Relaxed structures: Mg3ZnSeS2Te

The S and Se atoms of Mg3ZnSeS2Te were arranged in different patterns on the sites that they share. All patterns used one cell of 16 atoms with 6 of these sites, and the atoms and the lattice relaxed.

Mg3ZnSeS2Te (Pmm2), Pmm2 order with 57% unlike pairs, relaxed in HSE06 (VASP):
{"group": "Pmm2", "cell": {"a": 4.127, "b": 4.175, "c": 11.668}, "sites": [["Mg", "1b", 0, 0.5, 0.2685], ["Mg", "1b", 0, 0.5, 0.7573], ["Mg", "1c", 0.5, 0, 0.5005], ["S", "1a", 0, 0, 0.3829], ["S", "1a", 0, 0, 0.8704], ["Se", "1d", 0.5, 0.5, 0.6271], ["Te", "1d", 0.5, 0.5, 0.1144], ["Zn", "1c", 0.5, 0, 0.9789]]}

Mg3ZnSeS2Te (Pmm2), Pmm2 order with 57% unlike pairs, relaxed in PBEsol (VASP):
{"group": "Pmm2", "cell": {"a": 4.1, "b": 4.164, "c": 11.627}, "sites": [["Mg", "1b", 0, 0.5, 0.2676], ["Mg", "1b", 0, 0.5, 0.7592], ["Mg", "1c", 0.5, 0, 0.5006], ["S", "1a", 0, 0, 0.382], ["S", "1a", 0, 0, 0.8724], ["Se", "1d", 0.5, 0.5, 0.6277], ["Te", "1d", 0.5, 0.5, 0.1119], ["Zn", "1c", 0.5, 0, 0.9786]]}

Mg3ZnSeS2Te (Pmm2), Pmm2 order with 57% unlike pairs, relaxed in r2SCAN (VASP):
{"group": "Pmm2", "cell": {"a": 4.12, "b": 4.172, "c": 11.641}, "sites": [["Mg", "1a", 0, 0, 0.5007], ["Mg", "1d", 0.5, 0.5, 0.2682], ["Mg", "1d", 0.5, 0.5, 0.7579], ["S", "1c", 0.5, 0, 0.3826], ["S", "1c", 0.5, 0, 0.871], ["Se", "1b", 0, 0.5, 0.6273], ["Te", "1b", 0, 0.5, 0.1134], ["Zn", "1a", 0, 0, 0.9788]]}

Mg3ZnSeS2Te (Fmm2), relaxed in PBEsol (VASP):
{"group": "Fmm2", "cell": {"a": 8.232, "b": 8.338, "c": 23.13}, "sites": [["Mg", "8c", 0, 0.2405, 0.3775], ["Mg", "8c", 0, 0.2433, 0.116], ["Mg", "8d", 0.2409, 0, 0.9927], ["S", "4a", 0, 0, 0.0555], ["S", "4a", 0, 0, 0.3164], ["S", "8b", 0.25, 0.25, 0.4361], ["Se", "4a", 0, 0, 0.5546], ["Se", "4a", 0, 0, 0.8183], ["Te", "8b", 0.25, 0.25, 0.1941], ["Zn", "8d", 0.2441, 0, 0.2612]]}

Mg3ZnSeS2Te (Fmm2), relaxed in r2SCAN (VASP):
{"group": "Fmm2", "cell": {"a": 8.264, "b": 8.348, "c": 23.185}, "sites": [["Mg", "8c", 0, 0.2412, 0.3779], ["Mg", "8c", 0, 0.2434, 0.1157], ["Mg", "8d", 0.2414, 0, 0.9929], ["S", "4a", 0, 0, 0.0553], ["S", "4a", 0, 0, 0.3172], ["S", "8b", 0.25, 0.25, 0.4362], ["Se", "4a", 0, 0, 0.5545], ["Se", "4a", 0, 0, 0.8186], ["Te", "8b", 0.25, 0.25, 0.1934], ["Zn", "8d", 0.2436, 0, 0.2611]]}

Mg3ZnSeS2Te (C2), relaxed in PBEsol (VASP):
{"group": "C2", "cell": {"a": 8.203, "b": 23.227, "c": 5.846, "beta": 134.55}, "sites": [["Mg", "4c", 0.2357, 0.4944, 0.9843], ["Mg", "4c", 0.2436, 0.6179, 0.4812], ["Mg", "4c", 0.245, 0.372, 0.5043], ["S", "2a", 0, 0.3166, 0], ["S", "2a", 0, 0.5565, 0], ["S", "2a", 0, 0.8148, 0], ["S", "2b", 0, 0.4341, 0.5], ["Se", "2a", 0, 0.0579, 0], ["Se", "2b", 0, 0.9345, 0.5], ["Te", "2b", 0, 0.1969, 0.5], ["Te", "2b", 0, 0.6948, 0.5], ["Zn", "4c", 0.2499, 0.7626, 0.9949]]}

Mg3ZnSeS2Te (C2), relaxed in r2SCAN (VASP):
{"group": "C2", "cell": {"a": 8.246, "b": 23.25, "c": 5.865, "beta": 134.66}, "sites": [["Mg", "4c", 0.2361, 0.4944, 0.9851], ["Mg", "4c", 0.2438, 0.6175, 0.4823], ["Mg", "4c", 0.2451, 0.3726, 0.504], ["S", "2a", 0, 0.3172, 0], ["S", "2a", 0, 0.5563, 0], ["S", "2a", 0, 0.8156, 0], ["S", "2b", 0, 0.4343, 0.5], ["Se", "2a", 0, 0.0574, 0], ["Se", "2b", 0, 0.9346, 0.5], ["Te", "2b", 0, 0.196, 0.5], ["Te", "2b", 0, 0.6942, 0.5], ["Zn", "4c", 0.25, 0.2626, 0.0047]]}

Mg3ZnSeS2Te (Pmm2), Pmm2 order with 29% unlike pairs, relaxed in HSE06 (VASP):
{"group": "Pmm2", "cell": {"a": 4.134, "b": 4.181, "c": 11.627}, "sites": [["Mg", "1a", 0, 0, 0.5212], ["Mg", "1d", 0.5, 0.5, 0.2621], ["Mg", "1d", 0.5, 0.5, 0.7507], ["S", "1b", 0, 0.5, 0.6344], ["S", "1c", 0.5, 0, 0.8628], ["Se", "1c", 0.5, 0, 0.3901], ["Te", "1b", 0, 0.5, 0.1073], ["Zn", "1a", 0, 0, 0.9712]]}

Mg3ZnSeS2Te (Pmm2), Pmm2 order with 29% unlike pairs, relaxed in PBEsol (VASP):
{"group": "Pmm2", "cell": {"a": 4.107, "b": 4.17, "c": 11.586}, "sites": [["Mg", "1a", 0, 0, 0.522], ["Mg", "1d", 0.5, 0.5, 0.261], ["Mg", "1d", 0.5, 0.5, 0.7524], ["S", "1b", 0, 0.5, 0.6352], ["S", "1c", 0.5, 0, 0.8646], ["Se", "1c", 0.5, 0, 0.3895], ["Te", "1b", 0, 0.5, 0.1045], ["Zn", "1a", 0, 0, 0.9707]]}

Mg3ZnSeS2Te (Pmm2), Pmm2 order with 29% unlike pairs, relaxed in r2SCAN (VASP):
{"group": "Pmm2", "cell": {"a": 4.127, "b": 4.176, "c": 11.604}, "sites": [["Mg", "1a", 0, 0, 0.5215], ["Mg", "1d", 0.5, 0.5, 0.2618], ["Mg", "1d", 0.5, 0.5, 0.7514], ["S", "1b", 0, 0.5, 0.6348], ["S", "1c", 0.5, 0, 0.8634], ["Se", "1c", 0.5, 0, 0.39], ["Te", "1b", 0, 0.5, 0.1062], ["Zn", "1a", 0, 0, 0.971]]}
